Relaxed structures: Al2AsSb

Biaxial strain was applied to Al2AsSb in the (11-20) plane. Positive strain is tensile. Indices refer to the conventional cell of the ordered crystal (R3m). On the cubic axes of the simpler crystal in which As and Sb aren't told apart, (11-20) is of the type {110}. The atoms and the rest of the lattice relaxed, so that the only stress is the imposed one.

Al2AsSb (R3m), -2% biaxial strain in the (11-20) plane, relaxed in PBE (GPAW):
{"group": "Cm", "cell": {"a": 7.175, "b": 4.282, "c": 7.186, "beta": 109.44}, "sites": [["Al", "2a", 0.0045, 0.5, 0.5167], ["Al", "2a", 0.4926, 0.5, 0.9849], ["As", "2a", 0.3757, 0.5, 0.6221], ["Sb", "2a", 0.3771, 0, 0.1262]]}
